Relaxed structures: Zn2SnGeAs4

In Zn2SnGeAs4, every As atom was replaced by Sb or Bi. Each began in the structure of Zn2SnGeAs4, and the atoms and the lattice relaxed within its symmetry.

Zn2SnGeAs4 (I-4), relaxed in PBEsol0:
{"group": "I-4", "cell": {"a": 5.724, "c": 11.388}, "sites": [["As", "8g", 0.2362, 0.2411, 0.1301], ["Ge", "2c", 0, 0.5, 0.25], ["Sn", "2b", 0, 0, 0.5], ["Zn", "2a", 0, 0, 0], ["Zn", "2d", 0, 0.5, 0.75]]}

Zn2SnGeSb4 (I-4), relaxed in PBEsol:
{"group": "I-4", "cell": {"a": 6.181, "c": 12.373}, "sites": [["Ge", "2c", 0, 0.5, 0.25], ["Sb", "8g", 0.2332, 0.7623, 0.8705], ["Sn", "2b", 0, 0, 0.5], ["Zn", "2a", 0, 0, 0], ["Zn", "2d", 0, 0.5, 0.75]]}

Zn2SnGeSb4 (I-4), relaxed in PBEsol0:
{"group": "I-4", "cell": {"a": 6.154, "c": 12.283}, "sites": [["Ge", "2c", 0, 0.5, 0.25], ["Sb", "8g", 0.2375, 0.7623, 0.8706], ["Sn", "2b", 0, 0, 0.5], ["Zn", "2a", 0, 0, 0], ["Zn", "2d", 0, 0.5, 0.75]]}

Zn2SnGeSb4 (I-4), relaxed in HSE06:
{"group": "I-4", "cell": {"a": 6.232, "c": 12.435}, "sites": [["Ge", "2c", 0, 0.5, 0.25], ["Sb", "8g", 0.2377, 0.2387, 0.1294], ["Sn", "2b", 0, 0, 0.5], ["Zn", "2a", 0, 0, 0], ["Zn", "2d", 0, 0.5, 0.75]]}

Zn2SnGeBi4 (I-4), relaxed in PBEsol:
{"group": "I-4", "cell": {"a": 6.384, "c": 12.814}, "sites": [["Bi", "8g", 0.232, 0.7618, 0.8706], ["Ge", "2c", 0, 0.5, 0.25], ["Sn", "2b", 0, 0, 0.5], ["Zn", "2a", 0, 0, 0], ["Zn", "2d", 0, 0.5, 0.75]]}

Zn2SnGeBi4 (I-4), relaxed in HSE06:
{"group": "I-4", "cell": {"a": 6.432, "c": 12.866}, "sites": [["Bi", "8g", 0.2369, 0.7619, 0.8706], ["Ge", "2c", 0, 0.5, 0.25], ["Sn", "2b", 0, 0, 0.5], ["Zn", "2a", 0, 0, 0], ["Zn", "2d", 0, 0.5, 0.75]]}
